Relaxed structures: AuGa2

In AuGa2, every Au atom was replaced by Zn or Pt. Each began in the structure of AuGa2, and the atoms and the lattice relaxed within its symmetry.

ZnGa2 (Fm-3m), relaxed in PBE (Quantum ESPRESSO):
{"group": "Fm-3m", "cell": {"a": 6.112}, "sites": [["Ga", "8c", 0.25, 0.25, 0.25], ["Zn", "4a", 0, 0, 0]]}

ZnGa2 (Fm-3m), relaxed in LDA (SIESTA):
{"group": "Fm-3m", "cell": {"a": 5.943}, "sites": [["Ga", "8c", 0.25, 0.25, 0.25], ["Zn", "4a", 0, 0, 0]]}

PtGa2 (Fm-3m), relaxed in LDA (SIESTA):
{"group": "Fm-3m", "cell": {"a": 5.894}, "sites": [["Ga", "8c", 0.25, 0.25, 0.25], ["Pt", "4a", 0, 0, 0]]}

PtGa2 (Fm-3m), held on the lattice of AuGa2, relaxed in LDA (SIESTA):
{"group": "Fm-3m", "cell": {"a": 6.059}, "sites": [["Ga", "8c", 0.25, 0.25, 0.25], ["Pt", "4a", 0, 0, 0]]}
